Relaxed structures: FeIr3

A uniaxial stress strained FeIr3 along [001]. Positive strain is tensile. The atoms and the rest of the lattice relaxed, so that the only stress is the imposed one.

FeIr3 (started in Pm-3m), spin-polarized, relaxed in BEEF-vdW (VASP):
{"group": "P4/mmm", "cell": {"a": 3.837, "c": 3.819}, "sites": [["Fe", "1a", 0, 0, 0], ["Ir", "1c", 0.5, 0.5, 0], ["Ir", "2e", 0, 0.5, 0.5]]}

FeIr3 (Pm-3m), -1.6% uniaxial strain along [001], spin-polarized, relaxed in PBEsol (VASP):
{"group": "P4/mmm", "cell": {"a": 3.789, "c": 3.708}, "sites": [["Fe", "1a", 0, 0, 0], ["Ir", "1c", 0.5, 0.5, 0], ["Ir", "2e", 0, 0.5, 0.5]]}

FeIr3 (Pm-3m), -1.6% uniaxial strain along [001], spin-polarized, relaxed in BEEF-vdW (VASP):
{"group": "P4/mmm", "cell": {"a": 3.857, "c": 3.757}, "sites": [["Fe", "1a", 0, 0, 0], ["Ir", "1c", 0.5, 0.5, 0], ["Ir", "2e", 0, 0.5, 0.5]]}

FeIr3 (Pm-3m), -1.6% uniaxial strain along [001], spin-polarized, relaxed in r2SCAN (VASP):
{"group": "P4/mmm", "cell": {"a": 3.848, "c": 3.724}, "sites": [["Fe", "1a", 0, 0, 0], ["Ir", "1c", 0.5, 0.5, 0], ["Ir", "2e", 0, 0.5, 0.5]]}

FeIr3 (Pm-3m), -0.8% uniaxial strain along [001], spin-polarized, relaxed in PBEsol (VASP):
{"group": "P4/mmm", "cell": {"a": 3.778, "c": 3.739}, "sites": [["Fe", "1a", 0, 0, 0], ["Ir", "1c", 0.5, 0.5, 0], ["Ir", "2e", 0, 0.5, 0.5]]}

FeIr3 (Pm-3m), -0.8% uniaxial strain along [001], spin-polarized, relaxed in BEEF-vdW (VASP):
{"group": "P4/mmm", "cell": {"a": 3.847, "c": 3.788}, "sites": [["Fe", "1a", 0, 0, 0], ["Ir", "1c", 0.5, 0.5, 0], ["Ir", "2e", 0, 0.5, 0.5]]}

FeIr3 (Pm-3m), -0.8% uniaxial strain along [001], spin-polarized, relaxed in r2SCAN (VASP):
{"group": "P4/mmm", "cell": {"a": 3.836, "c": 3.755}, "sites": [["Fe", "1a", 0, 0, 0], ["Ir", "1c", 0.5, 0.5, 0], ["Ir", "2e", 0, 0.5, 0.5]]}

FeIr3 (Pm-3m), +0.8% uniaxial strain along [001], spin-polarized, relaxed in PBEsol (VASP):
{"group": "P4/mmm", "cell": {"a": 3.759, "c": 3.799}, "sites": [["Fe", "1a", 0, 0, 0], ["Ir", "1c", 0.5, 0.5, 0], ["Ir", "2e", 0, 0.5, 0.5]]}

FeIr3 (Pm-3m), +0.8% uniaxial strain along [001], spin-polarized, relaxed in BEEF-vdW (VASP):
{"group": "P4/mmm", "cell": {"a": 3.827, "c": 3.849}, "sites": [["Fe", "1a", 0, 0, 0], ["Ir", "1c", 0.5, 0.5, 0], ["Ir", "2e", 0, 0.5, 0.5]]}

FeIr3 (Pm-3m), +0.8% uniaxial strain along [001], spin-polarized, relaxed in r2SCAN (VASP):
{"group": "Pm-3m", "cell": {"a": 3.815}, "sites": [["Fe", "1a", 0, 0, 0], ["Ir", "3c", 0, 0.5, 0.5]]}

FeIr3 (Pm-3m), +1.6% uniaxial strain along [001], spin-polarized, relaxed in PBEsol (VASP) (doubtful):
{"group": "P4/mmm", "cell": {"a": 3.75, "c": 3.829}, "sites": [["Fe", "1a", 0, 0, 0], ["Ir", "1c", 0.5, 0.5, 0], ["Ir", "2e", 0, 0.5, 0.5]]}

FeIr3 (Pm-3m), +1.6% uniaxial strain along [001], spin-polarized, relaxed in BEEF-vdW (VASP):
{"group": "P4/mmm", "cell": {"a": 3.818, "c": 3.879}, "sites": [["Fe", "1a", 0, 0, 0], ["Ir", "1c", 0.5, 0.5, 0], ["Ir", "2e", 0, 0.5, 0.5]]}

FeIr3 (Pm-3m), +1.6% uniaxial strain along [001], spin-polarized, relaxed in r2SCAN (VASP):
{"group": "P4/mmm", "cell": {"a": 3.804, "c": 3.845}, "sites": [["Fe", "1a", 0, 0, 0], ["Ir", "1c", 0.5, 0.5, 0], ["Ir", "2e", 0, 0.5, 0.5]]}

FeIr3 (Pm-3m), +1.6% uniaxial strain along [001], other dimensions held, spin-polarized, relaxed in PBEsol (VASP):
{"group": "P4/mmm", "cell": {"a": 3.769, "c": 3.829}, "sites": [["Fe", "1a", 0, 0, 0], ["Ir", "1c", 0.5, 0.5, 0], ["Ir", "2e", 0, 0.5, 0.5]]}

FeIr3 (Pm-3m), +1.6% uniaxial strain along [001], other dimensions held, spin-polarized, relaxed in BEEF-vdW (VASP):
{"group": "P4/mmm", "cell": {"a": 3.837, "c": 3.879}, "sites": [["Fe", "1a", 0, 0, 0], ["Ir", "1c", 0.5, 0.5, 0], ["Ir", "2e", 0, 0.5, 0.5]]}

FeIr3 (Pm-3m), +1.6% uniaxial strain along [001], other dimensions held, spin-polarized, relaxed in r2SCAN (VASP):
{"group": "P4/mmm", "cell": {"a": 3.825, "c": 3.845}, "sites": [["Fe", "1a", 0, 0, 0], ["Ir", "1c", 0.5, 0.5, 0], ["Ir", "2e", 0, 0.5, 0.5]]}
